Relaxed structures from a DFT study of interstitial Mg in GaP (F-43m)

They can include metastable forms and reference structures, such as a clean host or a free molecule. Learned potentials proposed many of the starting structures, and made any amorphous part.

A periodic cell (Ga64MgP64), relaxed in r2SCAN:
129
Lattice="-10.904 0 10.904 0 10.904 10.904 -10.904 10.904 0" pbc="T T T"
Ga -8.174 5.449 2.737
Ga -13.621 10.898 2.728
P -4.023 4.003 4.008
P -9.596 9.562 4.031
P -6.785 6.798 4.117
P -12.249 12.25 4.085
Ga -5.283 5.362 5.349
Ga -8.257 8.227 5.357
Ga -8.171 2.741 5.452
Ga -16.351 10.901 5.455
Ga -10.902 10.909 5.466
Ga -13.599 13.602 5.459
Ga -8.178 13.625 5.453
Ga -10.899 16.349 5.451
P -3.983 6.742 6.74
P -6.883 9.594 6.717
P -6.778 4.122 6.801
P -9.527 6.816 6.822
P -12.266 9.538 6.813
P -14.991 12.266 6.817
P -9.544 12.276 6.822
P -12.247 14.975 6.816
Mg -6.302 7.166 7.207
Ga -8.269 5.341 8.23
Ga -13.631 5.451 8.18
Ga -10.915 8.183 8.19
Ga -0.001 8.175 8.174
Ga -19.081 10.902 8.178
Ga -13.63 10.901 8.181
Ga -8.207 10.915 8.221
Ga -16.348 13.634 8.183
Ga -10.9 13.627 8.179
Ga -5.456 13.636 8.179
Ga -13.608 16.333 8.167
Ga -6.312 9.119 9.135
P -12.267 6.809 9.541
P -14.994 9.538 9.541
P -4.021 9.564 9.544
P -17.716 12.267 9.537
P -12.274 12.273 9.54
P -14.981 14.99 9.539
P -9.541 14.995 9.541
P -12.262 17.71 9.537
P -9.601 4.02 9.566
P -6.921 6.708 9.615
P -9.59 9.547 9.565
P -6.8 12.289 9.561
Ga -13.619 2.727 10.898
Ga -16.35 5.452 10.899
Ga -10.909 5.456 10.913
Ga -19.08 8.178 10.901
Ga -13.631 8.178 10.903
Ga -8.228 8.199 10.947
Ga -2.731 8.168 10.89
Ga -16.354 10.903 10.905
Ga -10.936 10.913 10.919
Ga -5.392 10.938 10.94
Ga -0.007 10.897 10.899
Ga -19.073 13.616 10.915
Ga -13.63 13.63 10.908
Ga -8.179 13.641 10.906
Ga -16.344 16.328 10.911
Ga -10.903 16.353 10.903
P -12.251 4.078 12.255
P -14.991 6.812 12.267
P -9.564 6.804 12.297
P -17.715 9.534 12.268
P -12.276 9.537 12.276
P -6.809 9.558 12.287
P -20.448 12.256 12.261
P -14.994 12.266 12.268
P -9.539 12.265 12.269
P -4.059 12.292 12.291
P -17.717 14.985 12.274
P -12.267 14.993 12.27
P -6.813 15 12.269
P -15.002 17.721 12.263
P -9.532 17.715 12.268
P -12.278 20.435 12.257
Ga -13.601 5.453 13.604
Ga -16.348 8.18 13.634
Ga -10.91 8.176 13.639
Ga -5.461 8.18 13.635
Ga -19.073 10.91 13.619
Ga -13.627 10.906 13.631
Ga -8.178 10.904 13.646
Ga -21.799 13.624 13.628
Ga -16.356 13.628 13.633
Ga -10.902 13.627 13.627
Ga -5.465 13.608 13.608
Ga -19.085 16.348 13.634
Ga -13.637 16.356 13.626
Ga -10.934 19.064 13.6
P -12.252 6.807 14.984
P -14.978 9.536 14.986
P -9.541 9.538 14.997
P -17.717 12.266 14.989
P -12.264 12.269 14.993
P -6.812 12.27 15.003
P -20.44 14.983 14.994
P -14.994 14.993 14.992
P -9.541 14.994 14.996
P -17.722 17.714 14.991
P -12.274 17.716 14.996
P -14.991 20.445 14.991
Ga -13.607 8.169 16.333
Ga -16.335 10.905 16.325
Ga -10.9 10.904 16.351
Ga -13.635 13.627 16.353
Ga -16.36 16.354 16.353
Ga -10.905 16.354 16.354
Ga -19.081 19.078 16.356
Ga -13.635 19.083 16.357
P -12.257 9.538 17.707
P -14.997 12.264 17.717
P -9.532 12.27 17.715
P -17.72 14.991 17.716
P -12.273 14.994 17.715
P -20.444 17.715 17.718
P -14.993 17.714 17.717
P -17.718 20.443 17.719
Ga -13.62 10.896 19.065
Ga -10.937 13.599 19.065
Ga -19.08 16.355 19.08
Ga -16.355 19.079 19.08
P -12.274 12.255 20.436
P -14.988 14.989 20.444
P -17.717 17.717 20.444
P -20.445 20.443 20.443

A periodic cell (Ga64MgP64, charge -1, atomic moments summing to 0.3 μB), relaxed in r2SCAN:
129
Lattice="-10.904 0 10.904 0 10.904 10.904 -10.904 10.904 0" pbc="T T T"
Ga -8.175 8.176 0.001
Ga -8.163 5.451 2.736
Ga -5.447 8.169 2.722
Ga -13.615 10.895 2.731
P -4.009 4.004 4.003
P -6.777 6.793 4.107
P -9.567 9.544 4.059
P -12.24 12.245 4.089
Ga -5.287 5.354 5.348
Ga -8.227 8.18 5.396
Ga -8.155 2.742 5.468
Ga -10.91 5.449 5.46
Ga -13.63 8.175 5.455
Ga -16.352 10.903 5.456
Ga -10.892 10.901 5.47
Ga -13.592 13.595 5.458
Ga -8.173 13.62 5.455
Ga -10.898 16.35 5.451
P -3.974 6.742 6.732
P -6.873 9.595 6.735
P -6.775 4.14 6.801
P -9.537 6.804 6.83
P -12.265 9.537 6.814
P -14.99 12.266 6.817
P -9.538 12.273 6.825
P -12.242 14.972 6.816
Mg -6.293 7.153 7.207
Ga -8.177 0.003 8.177
Ga -5.454 2.732 8.171
Ga -8.266 5.333 8.218
Ga -13.625 5.449 8.18
Ga -16.353 8.177 8.178
Ga -10.92 8.169 8.184
Ga -13.628 10.901 8.18
Ga -8.195 10.914 8.226
Ga -10.897 13.623 8.178
Ga -5.456 13.631 8.18
Ga -13.607 16.333 8.16
Ga -10.902 19.078 8.175
Ga -6.301 9.111 9.131
P -12.268 6.808 9.547
P -14.993 9.54 9.544
P -17.715 12.27 9.534
P -12.273 12.272 9.54
P -14.985 14.99 9.532
P -9.539 14.994 9.543
P -12.258 17.706 9.535
P -9.607 4.02 9.575
P -6.923 6.709 9.609
P -9.589 9.541 9.561
P -4.016 9.564 9.555
P -6.8 12.29 9.568
Ga -13.618 2.725 10.901
Ga -16.349 5.45 10.904
Ga -10.909 5.45 10.92
Ga -13.625 8.174 10.907
Ga -8.218 8.199 10.945
Ga -16.355 10.905 10.905
Ga -10.929 10.911 10.916
Ga -5.391 10.934 10.945
Ga -19.075 13.613 10.916
Ga -13.632 13.633 10.904
Ga -8.176 13.642 10.912
Ga -16.347 16.333 10.904
Ga -10.902 16.352 10.906
Ga -13.625 19.071 10.895
Ga -10.907 21.797 10.902
P -12.246 4.074 12.258
P -14.986 6.813 12.264
P -9.559 6.806 12.296
P -17.712 9.534 12.266
P -12.273 9.541 12.275
P -6.809 9.559 12.295
P -20.44 12.25 12.264
P -14.992 12.266 12.267
P -9.538 12.266 12.271
P -4.054 12.291 12.295
P -17.714 14.986 12.271
P -12.267 14.992 12.272
P -6.811 14.998 12.273
P -15 17.719 12.264
P -9.532 17.713 12.271
P -12.267 20.431 12.267
Ga -13.593 5.447 13.596
Ga -10.906 8.174 13.634
Ga -5.459 8.179 13.638
Ga -19.07 10.901 13.625
Ga -13.627 10.906 13.632
Ga -21.794 13.618 13.628
Ga -16.355 13.628 13.63
Ga -10.897 13.632 13.632
Ga -5.457 13.608 13.61
Ga -19.081 16.347 13.633
Ga -13.635 16.355 13.628
Ga -10.917 19.068 13.616
Ga -8.173 10.908 13.65
P -12.247 6.807 14.978
P -14.981 9.534 14.983
P -9.54 9.54 14.998
P -17.712 12.265 14.988
P -12.262 12.27 14.994
P -6.808 12.275 15.003
P -20.436 14.982 14.997
P -14.992 14.99 14.995
P -9.534 14.994 15.005
P -17.72 17.713 14.995
P -12.269 17.715 14.995
P -14.988 20.444 14.993
Ga -13.602 8.164 16.329
Ga -16.338 10.901 16.332
Ga -10.9 10.904 16.356
Ga -13.632 13.621 16.358
Ga -16.357 16.354 16.356
Ga -19.078 19.081 16.358
P -12.255 9.534 17.707
P -14.996 12.26 17.719
P -9.534 12.273 17.716
P -17.717 14.991 17.717
P -12.27 14.986 17.718
P -20.439 17.715 17.719
P -14.992 17.714 17.721
P -17.717 20.447 17.722
Ga -13.617 10.892 19.068
Ga -10.936 13.593 19.073
Ga -19.077 16.355 19.083
P -12.273 12.251 20.441
P -14.987 14.989 20.443
P -17.714 17.718 20.446
P -20.442 20.441 20.443

A periodic cell (Ga64MgP64, charge +1, atomic moments summing to 0.4 μB), relaxed in r2SCAN:
129
Lattice="-10.904 0 10.904 0 10.904 10.904 -10.904 10.904 0" pbc="T T T"
Ga -0.004 0.007 0.004
Ga -2.722 2.724 0.004
Ga -5.442 5.441 0.001
Ga -8.187 8.184 0.002
Ga -2.722 0.007 2.721
Ga -5.446 2.728 2.723
Ga -0.004 2.724 2.722
Ga -2.726 5.446 2.726
Ga -8.177 5.456 2.728
Ga -10.903 8.189 2.726
Ga -5.455 8.178 2.729
Ga -8.182 10.908 2.728
P -4.09 4.09 4.088
P -6.817 6.817 4.091
P -9.54 9.547 4.09
P -12.266 12.269 4.088
Ga -5.441 0.006 5.44
Ga -2.725 2.728 5.444
Ga -0.001 5.441 5.443
Ga -10.902 10.908 5.447
Ga -8.177 2.732 5.453
Ga -10.902 5.456 5.453
Ga -5.452 5.454 5.45
Ga -8.178 8.183 5.451
Ga -2.73 8.177 5.455
Ga -5.453 10.904 5.452
P -6.815 4.093 6.815
P -9.537 6.817 6.813
P -4.092 6.816 6.816
P -12.264 9.538 6.81
P -6.815 9.545 6.815
P -14.995 12.271 6.813
P -9.537 12.271 6.817
P -12.269 14.996 6.814
Ga -8.19 0.006 8.189
Ga -10.906 2.728 8.185
Ga -5.454 2.731 8.176
Ga -13.629 5.442 8.186
Ga -8.179 5.454 8.178
Ga -2.729 5.455 8.177
Ga -10.901 8.177 8.174
Ga -5.452 8.183 8.178
Ga -0.003 8.184 8.188
Ga -13.6 10.932 8.156
Ga -8.177 10.904 8.177
Ga -2.728 10.908 8.182
Ga -10.937 13.602 8.163
Ga -16.228 8.302 8.307
Ga -8.315 16.185 8.329
P -9.541 4.09 9.54
P -12.265 6.814 9.536
P -6.813 6.816 9.537
P -9.54 9.539 9.539
P -4.09 9.547 9.539
P -17.721 12.272 9.538
P -12.268 12.264 9.546
P -6.817 12.272 9.536
P -14.994 14.996 9.539
P -12.272 17.723 9.541
P -14.911 9.629 9.62
P -9.661 14.905 9.653
Ga -8.186 2.727 10.905
Ga -10.904 5.446 10.903
Ga -5.453 5.456 10.902
Ga -13.606 8.158 10.928
Ga -8.175 8.178 10.899
Ga -2.727 8.189 10.903
Ga -16.377 10.932 10.933
Ga -10.899 10.9 10.899
Ga -5.448 10.909 10.902
Ga -13.634 13.634 10.899
Ga -8.166 13.605 10.931
Ga -10.947 16.373 10.945
P -12.267 4.089 12.267
P -14.998 6.814 12.269
P -9.537 6.814 12.263
P -17.722 9.538 12.27
P -12.267 9.545 12.267
P -6.811 9.538 12.264
P -20.445 12.268 12.269
P -14.987 12.265 12.265
P -9.546 12.265 12.269
P -4.089 12.269 12.266
P -17.719 14.996 12.265
P -12.267 14.983 12.267
P -6.816 14.996 12.267
P -14.992 17.723 12.262
P -9.542 17.723 12.271
P -12.267 20.45 12.267
Ga -8.187 5.442 13.627
Ga -10.929 8.156 13.605
Ga -5.442 8.184 13.627
Ga -13.635 10.9 13.634
Ga -8.156 10.93 13.601
Ga -16.369 13.603 13.599
Ga -10.899 13.634 13.634
Ga -13.588 16.373 13.588
P -9.621 9.625 14.915
P -14.878 14.907 14.876
P -12.269 6.814 14.998
P -14.994 9.539 14.994
P -17.717 12.272 14.997
P -12.266 12.265 14.987
P -6.814 12.272 14.995
P -20.446 14.988 14.99
P -9.54 14.997 14.994
P -17.718 17.715 15.009
P -12.262 17.723 14.992
P -14.988 20.448 14.988
Ga -8.304 8.298 16.23
Ga -16.215 16.186 16.21
Ga -13.628 19.087 16.346
Ga -10.934 10.931 16.377
Ga -19.086 13.634 16.352
Ga -13.6 13.605 16.368
P -12.27 9.538 17.723
P -14.997 12.272 17.716
P -9.539 12.272 17.72
P -17.717 15.024 17.72
P -12.266 14.996 17.719
P -20.427 17.712 17.723
Mg -17.718 17.678 17.721
P -15.012 17.713 17.718
P -17.719 20.433 17.719
Ga -16.351 13.633 19.086
P -12.268 12.268 20.445
P -14.99 14.988 20.447
P -17.716 17.715 20.427
P -20.449 20.448 20.449

A periodic cell (Ga27MgP27, charge +2), relaxed in r2SCAN:
55
Lattice="-8.178 0 8.178 0 8.178 8.178 -8.178 8.178 0" pbc="T T T"
Ga -2.827 5.363 2.797
P -6.814 6.83 4.05
P -4.128 4.056 4.096
P -9.536 9.556 4.051
Ga -2.683 2.745 5.412
Ga -5.449 5.502 5.412
Ga -8.156 8.214 5.407
P -6.767 4.054 6.729
P -12.33 9.616 6.715
P -9.541 6.827 6.771
P -4.082 6.826 6.781
P -6.811 9.561 6.776
P -9.541 12.285 6.783
Ga -8.066 5.361 8.027
Ga -11.021 8.321 8.021
Ga -2.719 5.477 8.145
Ga -5.441 8.216 8.119
Ga -8.153 10.936 8.124
Ga -5.454 2.749 8.183
P -9.537 4.096 9.502
P -12.265 6.83 9.499
Mg -9.531 6.842 9.5
P -6.803 6.831 9.509
P -14.99 9.552 9.504
P -9.535 9.565 9.504
P -4.081 9.551 9.504
P -12.258 12.287 9.503
P -6.814 12.29 9.512
P -9.541 15.014 9.505
Ga -5.444 10.922 10.825
Ga -8.154 2.735 10.885
Ga -13.633 8.21 10.883
Ga -2.716 8.201 10.864
Ga -10.921 10.929 10.888
Ga -13.62 13.623 10.891
Ga -8.179 13.661 10.862
Ga -8.056 8.317 10.987
P -9.531 6.829 12.242
P -12.269 9.558 12.233
P -14.983 12.27 12.24
P -9.536 12.291 12.224
P -12.257 15.012 12.221
P -6.751 9.614 12.291
Ga -5.45 8.145 13.588
Ga -10.92 8.216 13.603
Ga -13.625 10.915 13.598
Ga -8.22 10.923 13.593
Ga -16.329 13.625 13.606
Ga -10.927 13.625 13.583
P -9.534 9.551 14.963
P -12.271 12.277 14.954
P -14.992 15.013 14.963
Ga -8.178 8.195 16.328
Ga -10.922 10.911 16.298
Ga -13.636 13.627 16.3

A periodic cell (Ga27MgP27, charge +1, atomic moments summing to 0.4 μB), relaxed in r2SCAN:
55
Lattice="-8.178 0 8.178 0 8.178 8.178 -8.178 8.178 0" pbc="T T T"
P -3.986 4.026 3.988
P -9.597 9.599 4.043
P -6.807 6.807 4.1
Ga -5.328 5.29 5.321
Ga -8.289 8.277 5.34
Ga -5.453 0.005 5.453
Ga -8.18 2.737 5.453
Ga -10.905 10.912 5.487
P -6.81 4.131 6.814
P -9.529 6.797 6.828
Mg -6.81 6.79 6.841
P -4.101 6.808 6.807
P -12.271 9.545 6.814
P -6.809 9.537 6.821
P -9.533 12.275 6.816
Ga -8.177 0.006 8.178
Ga -5.451 2.737 8.178
Ga -13.636 5.467 8.177
Ga -10.903 8.187 8.179
Ga -8.191 10.907 8.191
Ga -10.907 13.621 8.185
Ga -8.295 5.279 8.325
Ga -5.325 8.292 8.309
P -12.277 6.836 9.531
P -6.812 6.812 9.537
P -9.543 9.538 9.546
P -15 9.555 9.534
P -12.263 12.262 9.547
P -6.816 12.274 9.534
P -9.545 14.996 9.537
P -9.656 4.026 9.648
P -4.023 9.614 9.606
Ga -10.917 5.506 10.902
Ga -13.634 8.194 10.898
Ga -8.182 8.197 10.912
Ga -16.333 10.911 10.905
Ga -10.899 10.906 10.906
Ga -5.482 10.921 10.904
Ga -13.617 13.619 10.91
Ga -8.188 13.626 10.898
Ga -10.902 16.323 10.909
P -9.538 6.828 12.272
P -12.266 9.541 12.26
P -6.808 9.552 12.274
P -14.994 12.271 12.268
P -9.538 12.269 12.266
P -12.266 14.993 12.271
Ga -8.177 5.463 13.627
Ga -10.9 8.197 13.624
Ga -13.621 10.907 13.616
Ga -10.906 13.62 13.624
P -9.539 9.549 15.002
P -12.28 12.275 14.991
P -14.996 15.002 14.991
Ga -10.91 10.919 16.319

A periodic cell (Ga27MgP27, charge +2), relaxed in HSE06:
55
Lattice="-8.178 0 8.178 0 8.178 8.178 -8.178 8.178 0" pbc="T T T"
Ga -0.052 0.048 0.055
Ga -2.673 2.667 0.059
Ga -5.448 5.455 0.126
Ga -2.676 0.048 2.678
Ga -5.447 2.736 2.737
Ga -0.056 2.667 2.675
Ga -2.738 5.443 2.739
Ga -8.169 5.457 2.74
Ga -5.46 8.167 2.741
P -4.092 4.088 4.095
P -6.811 6.808 4.097
P -9.543 9.535 4.11
Ga -2.735 2.736 5.449
Ga -0.125 5.457 5.449
Ga -8.167 8.166 5.448
Ga -5.454 0.128 5.453
Ga -8.172 2.736 5.461
Ga -5.453 5.448 5.456
Ga -10.784 5.454 5.46
Ga -2.74 8.167 5.462
Ga -5.453 10.785 5.455
P -6.814 4.088 6.816
P -9.523 6.834 6.839
P -4.093 6.808 6.814
P -6.832 9.523 6.833
P -12.249 9.559 6.838
P -9.558 12.252 6.832
Ga -5.46 2.735 8.172
Ga -8.17 5.443 8.169
Ga -2.737 5.457 8.171
Ga -10.899 8.187 8.188
Ga -5.447 8.167 8.167
Ga -8.181 10.905 8.182
P -9.541 4.103 9.544
P -6.838 6.835 9.522
P -14.977 9.535 9.544
P -4.108 9.535 9.545
P -9.543 9.55 9.543
P -12.254 12.252 9.527
P -9.542 14.974 9.545
P -12.247 6.833 9.565
P -6.83 12.252 9.562
Ga -5.46 5.455 10.783
Ga -8.188 8.189 10.898
Ga -10.905 10.904 10.904
P -9.563 6.835 12.248
P -6.837 9.56 12.249
P -15.032 12.226 12.232
P -12.238 15.021 12.24
P -12.253 9.522 12.255
P -9.526 12.251 12.256
Mg -13.632 13.629 13.633
P -9.541 9.535 14.98
P -12.228 12.225 15.036
P -15.024 15.022 15.028

A periodic cell (Ga27MgP27, charge +1, net moment 1 μB), relaxed in HSE06:
55
Lattice="-8.178 0 8.178 0 8.178 8.178 -8.178 8.178 0" pbc="T T T"
Ga -5.451 2.743 2.726
Ga -8.186 5.464 2.727
Ga -2.729 5.457 2.731
Ga -8.172 10.895 2.726
P -4.091 4.1 4.091
P -6.809 6.82 4.087
P -9.554 9.549 4.085
Ga -2.729 2.742 5.45
Ga -5.451 5.459 5.45
Ga -8.186 8.182 5.413
Ga -13.641 8.178 5.464
Ga -10.78 5.561 5.578
Ga -5.58 10.716 5.602
P -6.806 4.08 6.808
P -4.09 6.82 6.809
P -12.269 9.552 6.806
P -9.551 12.29 6.809
P -9.47 6.881 6.886
P -6.933 9.462 6.927
Ga -8.178 5.397 8.18
Ga -13.629 5.465 8.178
Ga -2.727 5.466 8.182
Ga -16.353 8.178 8.178
Ga -10.942 8.182 8.174
Ga -5.416 8.181 8.181
Ga -13.637 10.893 8.184
Ga -2.72 10.893 8.178
Ga -8.182 10.964 8.177
P -9.428 9.462 9.429
P -6.882 6.875 9.478
P -14.994 9.537 9.544
P -9.538 14.996 9.538
P -9.548 4.079 9.554
P -12.267 6.821 9.552
P -4.088 9.548 9.552
P -12.257 12.255 9.56
P -6.811 12.291 9.55
Ga -5.572 5.556 10.784
Ga -10.767 10.718 10.767
Ga -13.628 8.193 10.907
Ga -8.175 8.18 10.945
Ga -10.898 16.351 10.895
P -9.548 6.818 12.27
P -12.26 9.583 12.273
P -6.803 9.551 12.269
Mg -12.266 12.217 12.271
P -14.971 12.254 12.285
P -9.561 12.252 12.265
P -12.269 14.973 12.273
Ga -8.176 5.462 13.634
Ga -10.902 8.187 13.635
Ga -8.181 10.89 13.639
P -9.54 9.536 14.999
P -12.268 12.258 14.975
P -14.993 14.99 14.997

A periodic cell (Ga27MgP27), relaxed in HSE06:
55
Lattice="-8.178 0 8.178 0 8.178 8.178 -8.178 8.178 0" pbc="T T T"
Ga -5.341 2.694 2.698
Ga -8.103 5.438 2.723
P -3.949 4.008 4.015
P -9.545 9.525 4.012
P -6.719 6.778 4.114
Ga -5.21 5.359 5.347
Ga -8.203 8.207 5.343
Ga -8.098 2.729 5.445
Ga -10.851 5.436 5.42
Ga -13.591 8.167 5.437
Ga -10.817 10.873 5.465
P -6.807 9.556 6.703
P -6.709 4.119 6.791
P -3.939 6.746 6.761
P -9.476 6.8 6.807
P -12.21 9.52 6.795
P -9.459 12.235 6.819
Mg -6.261 7.124 7.192
Ga -8.224 5.319 8.204
Ga -13.576 5.435 8.159
Ga -16.302 8.155 8.16
Ga -10.86 8.168 8.18
Ga -13.562 10.892 8.171
Ga -8.135 10.882 8.21
Ga -10.826 13.593 8.158
Ga -6.279 9.072 9.104
P -9.542 3.991 9.528
P -12.211 6.784 9.524
P -14.93 9.514 9.521
P -3.992 9.492 9.453
P -12.202 12.255 9.526
P -6.734 12.267 9.544
P -9.471 14.959 9.53
P -6.884 6.686 9.598
P -9.525 9.523 9.553
Ga -2.712 8.133 10.835
Ga -10.824 5.444 10.875
Ga -13.563 8.159 10.893
Ga -8.176 8.177 10.94
Ga -16.288 10.874 10.883
Ga -10.868 10.89 10.899
Ga -13.574 13.585 10.891
P -12.229 14.977 12.244
P -9.497 6.777 12.281
P -12.2 9.513 12.251
P -6.752 9.543 12.261
P -14.942 12.238 12.256
P -9.479 12.249 12.253
Ga -10.838 8.151 13.612
Ga -13.554 10.879 13.582
Ga -16.297 13.602 13.627
P -9.456 9.525 14.958
P -12.212 12.248 14.963
P -14.935 14.971 14.978
Ga -10.859 10.846 16.286

A periodic cell (Ga27MgP27, charge -1, net moment 1 μB), relaxed in HSE06:
55
Lattice="-8.178 0 8.178 0 8.178 8.178 -8.178 8.178 0" pbc="T T T"
Ga -5.326 2.688 2.693
Ga -8.084 5.448 2.717
P -3.921 4.004 4.002
P -9.517 9.494 4.04
P -6.702 6.776 4.102
Ga -5.203 5.342 5.335
Ga -10.857 5.435 5.435
Ga -13.591 8.177 5.432
Ga -8.165 8.158 5.378
Ga -8.083 2.737 5.469
Ga -10.807 10.863 5.46
P -3.936 6.754 6.747
P -6.787 9.548 6.718
P -6.72 4.172 6.782
P -9.492 6.793 6.815
P -12.219 9.535 6.795
P -9.456 12.234 6.818
Mg -6.262 7.095 7.2
Ga -5.408 2.739 8.141
Ga -10.832 13.599 8.143
Ga -8.248 5.291 8.197
Ga -13.574 5.438 8.166
Ga -16.299 8.163 8.163
Ga -10.864 8.164 8.163
Ga -8.123 10.873 8.2
Ga -6.281 9.056 9.109
P -12.21 6.802 9.52
P -14.928 9.533 9.513
P -9.531 9.526 9.55
P -3.99 9.478 9.462
P -12.207 12.258 9.518
P -6.735 12.259 9.543
P -9.473 14.956 9.524
P -9.57 3.983 9.56
P -6.908 6.673 9.591
Ga -10.877 16.31 10.849
Ga -10.832 5.447 10.877
Ga -13.578 8.153 10.883
Ga -8.172 8.183 10.938
Ga -16.298 10.863 10.896
Ga -10.862 10.904 10.9
Ga -13.585 13.595 10.882
P -12.204 9.514 12.235
P -12.231 14.972 12.245
P -9.499 6.788 12.278
P -6.752 9.559 12.259
P -14.941 12.241 12.253
P -9.465 12.263 12.258
Ga -10.837 8.163 13.609
Ga -13.563 10.869 13.579
Ga -16.297 13.608 13.624
P -9.462 9.535 14.969
P -12.224 12.243 14.965
P -14.93 14.979 14.979
Ga -10.873 10.845 16.302

A periodic cell (Ga27MgP27, charge -2), relaxed in HSE06:
55
Lattice="-8.178 0 8.178 0 8.178 8.178 -8.178 8.178 0" pbc="T T T"
Ga -5.289 2.658 2.675
Ga -8.055 5.445 2.724
Ga -8.149 10.859 2.735
P -3.851 3.981 3.941
P -6.648 6.749 4.107
P -9.501 9.459 4.051
Ga -5.092 5.272 5.325
Ga -5.413 0.021 5.422
Ga -10.854 5.443 5.443
Ga -8.154 8.111 5.372
Ga -10.785 10.855 5.447
Ga -8.042 2.788 5.506
P -6.771 9.494 6.716
P -6.695 4.279 6.772
P -9.503 6.799 6.83
P -3.941 6.787 6.755
P -12.23 9.573 6.78
P -9.446 12.226 6.825
Mg -6.32 6.962 7.167
Ga -5.428 2.784 8.103
Ga -10.866 8.198 8.14
Ga -2.722 10.843 8.148
Ga -10.831 13.613 8.127
Ga -8.364 5.147 8.187
Ga -13.573 5.451 8.173
Ga -16.293 8.183 8.172
Ga -8.093 10.845 8.191
Ga -6.285 8.978 9.098
P -4.004 9.422 9.446
P -12.213 6.84 9.513
P -9.533 9.541 9.549
P -14.932 9.576 9.514
P -6.717 12.241 9.543
P -12.213 12.276 9.507
P -9.457 14.95 9.526
P -6.989 6.614 9.566
P -9.675 3.963 9.66
Ga -5.437 5.431 10.861
Ga -10.843 5.516 10.904
Ga -13.59 8.177 10.889
Ga -8.154 8.197 10.924
Ga -10.863 10.93 10.898
Ga -10.87 16.292 10.854
P -12.199 9.535 12.237
P -12.244 14.964 12.243
P -9.488 6.833 12.299
P -6.747 9.589 12.253
P -14.951 12.246 12.254
P -9.453 12.273 12.264
Ga -10.831 8.202 13.641
Ga -13.58 10.866 13.585
Ga -16.303 13.617 13.628
P -9.444 9.585 14.994
P -12.232 12.25 14.97
P -14.927 14.997 14.977

A periodic cell (Ga27MgP27, charge +2), relaxed in DD-RSH-CAM:
55
Lattice="-8.178 0 8.178 0 8.178 8.178 -8.178 8.178 0" pbc="T T T"
Ga -0.051 0.045 0.053
Ga -2.674 2.667 0.058
Ga -5.448 5.455 0.128
Ga -2.678 0.046 2.68
Ga -5.447 2.737 2.738
Ga -0.055 2.668 2.676
Ga -2.738 5.442 2.74
Ga -8.169 5.456 2.74
Ga -5.46 8.166 2.742
P -4.092 4.089 4.095
P -6.811 6.807 4.097
P -9.543 9.535 4.111
Ga -2.735 2.736 5.45
Ga -0.126 5.457 5.449
Ga -8.167 8.165 5.448
Ga -5.454 0.13 5.453
Ga -8.171 2.736 5.461
Ga -5.453 5.447 5.456
Ga -10.783 5.454 5.461
Ga -2.74 8.166 5.461
Ga -5.453 10.784 5.455
P -6.814 4.088 6.816
P -9.523 6.835 6.84
P -4.094 6.808 6.814
P -6.833 9.523 6.834
P -12.247 9.56 6.839
P -9.558 12.251 6.833
Ga -5.459 2.735 8.172
Ga -8.169 5.443 8.169
Ga -2.737 5.456 8.17
Ga -10.898 8.188 8.189
Ga -5.447 8.166 8.167
Ga -8.181 10.905 8.182
P -9.541 4.105 9.544
P -6.84 6.837 9.522
P -14.976 9.535 9.544
P -4.109 9.535 9.545
P -9.543 9.552 9.543
P -12.254 12.251 9.527
P -9.542 14.973 9.545
P -12.245 6.835 9.565
P -6.831 12.251 9.562
Ga -5.461 5.455 10.781
Ga -8.189 8.189 10.897
Ga -10.904 10.904 10.904
P -9.563 6.837 12.246
P -6.838 9.561 12.248
P -15.029 12.23 12.235
P -12.241 15.018 12.243
P -12.252 9.522 12.254
P -9.526 12.25 12.255
Mg -13.632 13.628 13.633
P -9.541 9.535 14.978
P -12.231 12.228 15.034
P -15.02 15.019 15.024

A periodic cell (Ga27MgP27, charge +1, net moment 1 μB), relaxed in DD-RSH-CAM:
55
Lattice="-8.178 0 8.178 0 8.178 8.178 -8.178 8.178 0" pbc="T T T"
Ga -8.175 8.176 0.001
Ga -5.45 2.743 2.728
Ga -8.187 5.463 2.728
Ga -2.73 5.455 2.731
Ga -8.169 10.896 2.728
P -4.091 4.1 4.091
P -6.808 6.818 4.086
P -9.556 9.551 4.082
Ga -2.73 2.741 5.449
Ga -5.451 5.457 5.449
Ga -8.186 8.182 5.408
Ga -10.777 5.565 5.581
Ga -5.58 10.718 5.603
P -6.805 4.077 6.806
P -4.089 6.818 6.808
P -12.272 9.553 6.805
P -9.554 12.293 6.806
P -9.464 6.885 6.891
P -6.932 9.459 6.927
Ga -8.178 5.391 8.181
Ga -13.628 5.463 8.176
Ga -2.728 5.464 8.184
Ga -10.947 8.182 8.174
Ga -5.41 8.18 8.182
Ga -13.634 10.895 8.187
Ga -2.722 10.894 8.175
Ga -8.182 10.97 8.177
P -9.429 9.459 9.431
P -6.888 6.88 9.473
P -14.994 9.538 9.544
P -9.539 14.995 9.539
P -9.549 4.077 9.555
P -12.268 6.819 9.553
P -4.085 9.55 9.553
P -12.256 12.257 9.567
P -6.809 12.292 9.552
Ga -5.575 5.56 10.781
Ga -10.766 10.72 10.766
Ga -13.628 8.191 10.907
Ga -10.9 16.348 10.897
Ga -8.175 8.179 10.951
P -9.549 6.816 12.271
P -12.261 9.585 12.273
P -6.802 9.552 12.272
Mg -12.266 12.22 12.271
P -14.964 12.255 12.287
P -9.568 12.253 12.263
P -12.269 14.967 12.272
Ga -8.174 5.461 13.633
Ga -10.902 8.185 13.635
Ga -8.184 10.892 13.637
Ga -13.638 16.352 13.64
P -9.54 9.537 14.998
P -12.27 12.259 14.969
P -14.993 14.99 14.996
